Relaxed structures: BaZnCr2O8

One point defect at a time was put into BaZnCr2O8: O vacancy (2-fold site); Cr vacancy; Zn-on-Cr antisite. The perfect cell has 36 atoms. Its lattice was held, and the atoms relaxed.

BaZnCr2O8 (R-3), relaxed in HSE06:
{"group": "R-3", "cell": {"a": 5.055, "c": 22.225}, "sites": [["Ba", "3a", 0, 0, 0], ["Cr", "6c", 0, 0, 0.2436], ["O", "6c", 0, 0, 0.3168], ["O", "18f", 0.0165, 0.3155, 0.2224], ["Zn", "3b", 0, 0, 0.5]]}

BaZnCr2O8 (R-3), relaxed in PBEsol:
{"group": "R-3", "cell": {"a": 5.003, "c": 21.701}, "sites": [["Ba", "3a", 0, 0, 0], ["Cr", "6c", 0, 0, 0.2444], ["O", "6c", 0, 0, 0.3201], ["O", "18f", 0.011, 0.3202, 0.2226], ["Zn", "3b", 0, 0, 0.5]]}

BaZnCr2O8 (R-3), relaxed in r2SCAN+rVV10:
{"group": "R-3", "cell": {"a": 5.006, "c": 21.555}, "sites": [["Ba", "3a", 0, 0, 0], ["Cr", "6c", 0, 0, 0.2442], ["O", "6c", 0, 0, 0.3203], ["O", "18f", 0.01, 0.3192, 0.2225], ["Zn", "3b", 0, 0, 0.5]]}

A neutral Cr vacancy in BaZnCr2O8 (R-3), 36-atom cell, spin-polarized, relaxed in HSE06:
35
Lattice="-2.5273 1.4591 7.4084 7.582 -4.3774 0 7.582 4.3774 0" pbc="T T T"
Ba 9.904 0.05 0.115
Ba 5.219 0.157 0.12
Ba 7.65 4.116 0.236
O 2.632 1.431 0.415
O 7.578 1.417 0.405
O 12.598 1.453 0.387
Cr 12.631 1.449 1.994
Cr 2.574 1.458 2.027
O 7.077 0.304 2.24
O 8.749 1.544 2.246
O 6.905 2.332 2.309
O 6.611 -2.71 2.415
O 4.087 -1.7 2.473
O 9.321 -1.587 2.455
O 12.076 -0.007 2.48
O 1.813 0.087 2.488
O 4.111 1.508 2.559
Zn 7.639 -1.403 3.652
Zn 2.534 -1.372 3.772
Zn 4.976 2.897 3.838
O 5.899 -1.219 4.724
O 8.508 -0.058 4.933
O 0.681 1.408 4.9
O 10.757 1.385 4.852
O 8.423 3.103 4.884
O 6.027 4.297 4.916
O 3.499 -0.048 5.014
O 3.313 3.085 5.026
O 5.733 1.436 5.06
Cr 0.004 0.023 5.388
Cr 5.074 -0.019 5.418
Cr 10.048 0.047 5.426
O 5.165 -0.183 7.029
O 0.005 0.012 7.015
O 10.058 0.112 7.048

A neutral Cr vacancy in BaZnCr2O8 (R-3), 36-atom cell, spin-polarized, relaxed in PBEsol:
35
Lattice="-2.5014 1.4442 7.2336 7.5043 -4.3326 0 7.5043 4.3326 0" pbc="T T T"
Ba 9.853 0.035 0.077
Ba 5.129 0.125 0.124
Ba 7.547 4.154 0.183
O 2.56 1.446 0.315
O 12.475 1.439 0.285
O 7.505 1.424 0.559
Cr 12.499 1.441 1.916
Cr 2.526 1.453 1.95
O 6.577 -2.699 2.349
O 7.055 0.314 2.283
O 8.685 1.608 2.284
O 6.759 2.363 2.303
O 4.046 -1.621 2.378
O 9.237 -1.508 2.402
O 11.897 -0.019 2.392
O 1.718 0.091 2.412
O 4.094 1.44 2.452
Zn 7.546 -1.35 3.562
Zn 5.052 2.821 3.635
Zn 9.917 2.888 3.593
O 5.838 -1.29 4.677
O 10.701 1.381 4.727
O 3.419 -0.067 4.827
O 0.725 1.412 4.786
O 8.34 3.015 4.832
O 5.945 4.266 4.786
O 8.412 -0.061 4.854
O 5.707 1.412 4.929
O 3.333 3.007 4.851
Cr 0.01 0.029 5.29
Cr 4.989 -0.034 5.296
Cr 9.993 0.016 5.297
O 5.023 -0.139 6.937
O -0.018 0.037 6.935
O 10.035 0.058 6.942

A neutral Cr vacancy in BaZnCr2O8 (R-3), 36-atom cell, spin-polarized, relaxed in r2SCAN:
35
Lattice="-2.5169 1.4531 7.2853 7.5507 -4.3594 0 7.5507 4.3594 0" pbc="T T T"
Ba 9.916 0.039 0.087
Ba 5.155 0.114 0.114
Ba 7.594 4.188 0.163
O 12.56 1.447 0.317
O 2.571 1.454 0.348
O 7.546 1.435 0.53
Cr 12.58 1.449 1.945
Cr 2.54 1.459 1.979
O 7.072 0.328 2.298
O 8.735 1.59 2.295
O 6.831 2.386 2.324
O 6.605 -2.706 2.381
O 4.07 -1.651 2.404
O 9.281 -1.543 2.432
O 11.988 -0.013 2.42
O 1.755 0.087 2.439
O 4.106 1.473 2.48
Zn 7.594 -1.368 3.599
Zn 9.993 2.916 3.632
Zn 5.061 2.845 3.68
O 5.879 -1.287 4.713
O 0.722 1.41 4.82
O 10.752 1.388 4.762
O 5.998 4.28 4.818
O 3.456 -0.073 4.862
O 8.472 -0.065 4.872
O 5.731 1.413 4.948
O 3.349 3.045 4.892
O 8.398 3.045 4.853
Cr 0.015 0.023 5.316
Cr 5.025 -0.033 5.325
Cr 10.045 0.022 5.327
O 5.057 -0.135 6.962
O -0.004 0.03 6.958
O 10.073 0.071 6.968

A neutral Cr vacancy in BaZnCr2O8 (R-3), 36-atom cell, spin-polarized, relaxed in r2SCAN+rVV10:
35
Lattice="-2.5032 1.4452 7.185 7.5095 -4.3356 0 7.5095 4.3356 0" pbc="T T T"
Ba 9.877 0.036 0.077
Ba 5.112 0.1 0.097
Ba 7.547 4.189 0.12
O 2.543 1.45 0.308
O 12.499 1.438 0.28
O 7.505 1.434 0.516
Cr 12.513 1.441 1.908
Cr 2.52 1.451 1.94
O 6.581 -2.713 2.348
O 7.017 0.332 2.271
O 8.7 1.569 2.269
O 6.801 2.397 2.293
O 4.062 -1.621 2.361
O 9.236 -1.519 2.397
O 11.895 -0.012 2.379
O 1.723 0.086 2.397
O 4.088 1.449 2.432
Zn 7.547 -1.355 3.55
Zn 5.051 2.825 3.613
Zn 9.927 2.885 3.567
O 5.837 -1.312 4.678
O 10.72 1.384 4.712
O 3.425 -0.064 4.795
O 8.42 -0.045 4.811
O 0.744 1.404 4.765
O 3.33 3.014 4.828
O 8.343 3.008 4.8
O 5.958 4.271 4.765
O 5.718 1.397 4.877
Cr 0.02 0.023 5.256
Cr 4.992 -0.036 5.261
Cr 9.995 0.021 5.264
O 5.013 -0.119 6.899
O 0.006 0.032 6.897
O 10.017 0.063 6.903
